Crystal record: Y6GaAs2 (P-62m)

The starting structure is a calculated one from the Alexandria database (agm002275388).

Our DFT code relaxed the cell in r2SCAN, with our DFT code's soft PAW datasets, plane waves to 500 eV, Gaussian smearing of 0.1 eV. That geometry also served for the hybrid HSE06 (our DFT code). A copy was also relaxed with PBEsol (our DFT code) and the machine-learned potential PET-MAD-S 1.6.

Computing times, on virtual CPUs of a shared AMD EPYC server
Method | k-points | One run
r2SCAN (our DFT code) | 5×5×8 | 50 s on 1 CPU
r2SCAN (VASP) | 5×5×8 | not given
PBEsol (our DFT code) | 5×5×8 | 32 s on 1 CPU
r2SCAN+SOC (our DFT code) | 5×5×8 | 65 s on 2 CPUs
HSE06 (our DFT code) | 5×5×8 | 71 s on 8 CPUs
HISS (our DFT code) | 5×5×8 | 54 s on 8 CPUs
PET-MAD-S 1.6 | n/a | under 1 s on 1 CPU
One run is the wall time to compute the 9-atom cell from scratch, at fixed geometry with those k-points, plus any analysis of its bands, orbitals and charges, which differs between methods.

HSE06 tends to make a metal's bands too wide and its moments too large, so a GGA is often nearer to measurement. The density of states is a broadened average over interpolated bands, and can be 20% or more from the value at the Fermi level itself.

Property | r2SCAN | HSE06 | PBEsol | PET-MAD-S 1.6
Formation energy (eV/atom) | −0.877 | n/a | −0.791 | −0.905
Volume per atom (Å³) | 25.66 | n/a | 24.42 | 25.42
Density of states at E_F (states/eV per atom) | 1.27 | 0.86 | 1.55 | n/a
Highest phonon at Γ (cm⁻¹) | n/a | n/a | 202 | 198

It has no band gap in r2SCAN, and the states at the Fermi level are mainly Y d. It has none in HSE06 or HISS either.

At 0 K, PBEsol finds it unstable against strain.

The crystal is hexagonal (P-62m). Its primitive cell in POSCAR format:
Y6GaAs2
1.0
7.9127 0 0
-3.9563 6.8526 0
0 0 4.2596
Ga As Y
1 2 6
Direct
0 0 0
0.3333 0.6667 0.5
0.6667 0.3333 0.5
0.4005 0 0
0.5995 0.5995 0
0 0.4005 0
0.7363 0 0.5
0.2637 0.2637 0.5
0 0.7363 0.5